Crystal record: Y2Hf3ScRh6 (I4mm)

This crystal was built from YHf2Rh3 (P4/mmm) by replacing 25% of the Hf by Ti in an ordered pattern, then replacing Ti by Sc.

Method
We optimised the atoms and lattice with plane-wave r2SCAN in VASP, keeping the symmetry. For comparison we relaxed it with PBEsol (GPAW) and the machine-learned potential PET-OMat-S.

Computing times, on virtual CPUs of a shared AMD EPYC server
Method | k-points | One run
r2SCAN (VASP) | 7×7×7 | not given
PBEsol (GPAW) | 7×7×7 | 9.8 min on 8 CPUs
v2-sregTM (VASP) | 7×7×7 | not given
PET-OMat-S | n/a | under 1 s on 1 CPU
One run is the wall time to compute the 12-atom cell from scratch, at fixed geometry with those k-points, plus any analysis of its bands, orbitals and charges, which differs between methods.

The density of states is a broadened average over interpolated bands, and can be 20% or more from the value at the Fermi level itself.

Structure
The crystal is tetragonal (I4mm). Its primitive cell in fractional coordinates:
a, b, c = 4.58, 4.58, 10.834 Å; α, β, γ = 102.2°, 102.2°, 90°
Y 0.0014 0.0014 0.0027
Y 0.5005 0.5005 0.0011
Rh 0.251 0.751 0.502
Rh 0.751 0.251 0.502
Rh 0.097 0.597 0.1941
Rh 0.597 0.097 0.1941
Rh 0.4016 0.9016 0.8032
Rh 0.9016 0.4016 0.8032
Sc 0.1694 0.1694 0.3388
Hf 0.6692 0.6692 0.3383
Hf 0.3298 0.3298 0.6596
Hf 0.8304 0.8304 0.6609

Stability
At 0 K, PET-OMat-S finds no imaginary vibration in a supercell of 48 atoms.

Properties
Method | Formation energy (eV/atom) | Volume per atom (Å³) | Bulk modulus (GPa) | Density of states within 0.4 eV of E_F (states/eV per atom)
r2SCAN | −0.963 | 18.07 | n/a | 0.64
PBEsol | −0.880 | 17.75 | n/a | 0.70
PET-OMat-S | −0.899 | 18.35 | 137 | n/a

It has no band gap in r2SCAN.